MnZn3Fe8O16 (P-4m2)

The starting structure is Materials Project mp-1221586.

Method
VASP relaxed the atoms and the lattice in PBE+U, with PBE PAW potentials (O, Mn_pv, Fe_pv, Zn), a 520 eV cutoff, Gaussian smearing of 0.05 eV, U = 3.9 eV on Mn d, U = 5.3 eV on Fe d and 4×4×3 k-points along the computed cell's own vectors. r2SCAN was run once at that geometry, with no U, from the same starting spins. The spins are collinear and spin–orbit coupling is left out, so no moment has an orbital part. An atom's moment is the part within a sphere round it, so the atoms' moments needn't add up to the cell's. In a test, such moments on V to Ni lay typically 0.2 to 0.4 μB from measured ordered moments. In a test, a search of spin orders like the one below ended with antiparallel spins for three in four known antiferromagnets, and with parallel ones for seven in eight ferromagnets.

Computing times, on virtual CPUs of a shared Intel Xeon server
Method | k-points | Work | Runs | Total CPU time
PBE+U (VASP) | 4×4×3 | 1 cell of 28 atoms, relaxed | 7 | 3.7 h
r2SCAN (VASP) | 4×4×3 | 1 cell of 28 atoms, fixed geometry | 1 | 67 min
A total includes any relaxation, mostly from another method's geometry, and further runs for band edges, spin states, other properties or references, whose cells and meshes can differ.

The PBE+U formation energy is against the pure elements, each relaxed by the same method but with no U on Mn or Fe. It includes the fitted corrections of Wang et al. (2021) that the Materials Project uses: −0.687 eV for each O, −1.668 eV for each Mn and −2.256 eV for each Fe. In a test on known compounds, such values lay typically 0.05 eV per atom from measured enthalpies, and over 0.18 in one case of ten. It doesn't show whether the crystal is stable against other compounds.

Structure
The crystal is tetragonal (P-4m2). Its 28-atom cell in JSON:
{"lattice_angstrom": [[6.054, 0.0, 0.0], [0.0, 6.054, 0.0], [0.0, 0.0, 8.5666]], "species": ["O", "O", "O", "O", "O", "O", "O", "O", "O", "O", "O", "O", "O", "O", "O", "O", "Mn", "Fe", "Fe", "Fe", "Fe", "Fe", "Fe", "Fe", "Fe", "Zn", "Zn", "Zn"], "fractional": [[0.5, 0.2714, 0.615], [0.0, 0.7702, 0.114], [0.2714, 0.5, 0.385], [0.7702, 0.0, 0.886], [0.7286, 0.5, 0.385], [0.2298, 0.0, 0.886], [0.5, 0.7286, 0.615], [0.0, 0.2298, 0.114], [0.5, 0.2259, 0.1383], [0.0, 0.7296, 0.6343], [0.7296, 0.0, 0.3657], [0.2259, 0.5, 0.8617], [0.2704, 0.0, 0.3657], [0.7741, 0.5, 0.8617], [0.5, 0.7741, 0.1383], [0.0, 0.2704, 0.6343], [0.5, 0.5, 0.0], [0.5, 0.7511, 0.3762], [0.0, 0.2496, 0.8734], [0.2496, 0.0, 0.1266], [0.7511, 0.5, 0.6238], [0.7504, 0.0, 0.1266], [0.2489, 0.5, 0.6238], [0.5, 0.2489, 0.3762], [0.0, 0.7504, 0.8734], [0.0, 0.0, 0.5], [0.5, 0.0, 0.7496], [0.0, 0.5, 0.2504]]}

Spin moments in μB, in the same order of atoms:
PBE+U: 0.26 0.25 0.26 0.25 0.26 0.25 0.26 0.25 0.24 0.26 0.26 0.24 0.26 0.24 0.24 0.26 −4.47 4.30 4.30 4.30 4.30 4.30 4.30 4.30 4.30 0.05 0.05 0.05
r2SCAN: 0.32 0.32 0.32 0.32 0.32 0.32 0.32 0.32 0.28 0.33 0.33 0.28 0.33 0.28 0.28 0.33 −4.27 4.14 4.13 4.13 4.14 4.13 4.14 4.14 4.13 0.05 0.05 0.05

Results
Property | Method and value
Net spin moment of the 28-atom cell | PBE+U gives 35.00 μB, r2SCAN gives 35.01 μB
Formation energy | PBE+U gives −1.772 eV/atom
Volume | PBE+U gives 11.21 Å³ per atom

In PBE+U the state given has antiparallel spins that don't cancel, and a gap at the computed k-points. Its spins started with sizes of 5 μB on Mn and 5 μB on Fe. The crystal was first relaxed from a start with parallel spins, and two other patterns of signs were then tried at that geometry. The lower lay 45 meV per atom of Fe or Mn below the first state, so it was relaxed in its turn and is the one given. The first had parallel spins, with a net moment of 45.00 μB for this cell. An order that wasn't tried may lie lower. The relaxation kept the symmetry of the atoms and their starting spins. Any distortions of under 0.02 Å were then averaged out.